PbCd5Te3S3 (P1)

PbCd5Te3S3 was built from PbCd5Se6 (R3; itself made from CdSe by substitution) by replacing Se by S, then replacing 50% of the S by Te in an ordered pattern.

We optimised the atoms and lattice with plane-wave PBEsol in our DFT code. We then ran the hybrid HSE06 (VASP) on the result.

Computing times, on virtual CPUs of a shared AMD EPYC server
Method | k-points | One run
PBEsol (our DFT code) | 4×4×4 | 2 min on 1 CPU
r2SCAN (our DFT code) | 4×4×4 | 65 s on 2 CPUs
PBE0 (VASP) | 2×2×2 | not given
HSE06 (VASP) | 2×2×2 | not given
One run is the wall time to compute the 12-atom cell from scratch, at fixed geometry with those k-points, plus any analysis of its bands, orbitals and charges, which differs between methods.

Spin-orbit coupling is left out of the properties listed below, though the crystal holds Pb and Te. The formation energy's elemental references include the S8 molecule.

Property | Method and value
Band gap (eV) | PBEsol gives 1.06, HSE06 gives 1.95
Formation energy (eV/atom) | PBEsol gives −0.451
Volume per atom (Å³) | PBEsol gives 30.15
Bulk modulus (GPa) | PBEsol gives 44

In PBEsol the gap is indirect; the valence edge is mainly Te p and S p. r2SCAN in our DFT code disagrees on the formation energy, giving −0.629 eV/atom. PBE0 typically makes a semiconductor's gap 0.5 eV too wide. The hybrid PBE0 in the program VASP disagrees on the band gap, giving 2.60 eV.

At 0 K, PBEsol finds no imaginary vibration at the zone centre. Its PBEsol energy of mixing from PbCd5S6 and PbCd5Te6 in the R3 structure is −7 meV/atom.

The crystal is triclinic (P1). Its primitive cell in fractional coordinates:
a, b, c = 8.29, 8.374, 8.197 Å; α, β, γ = 56.55°, 54.46°, 56.03°
S 0.3069 0.9128 0.6648
S 0.9189 0.6742 0.2731
S 0.7929 0.7957 0.7888
Te 0.1293 0.1354 0.1521
Te 0.675 0.2965 0.9208
Te 0.4433 0.4541 0.4562
Cd 0.1594 0.8187 0.5465
Cd 0.5311 0.1465 0.8171
Cd 0.6789 0.6908 0.6427
Cd 0.8148 0.5411 0.1463
Cd 0.0291 0.9784 0.0083
Pb 0.2721 0.3076 0.3351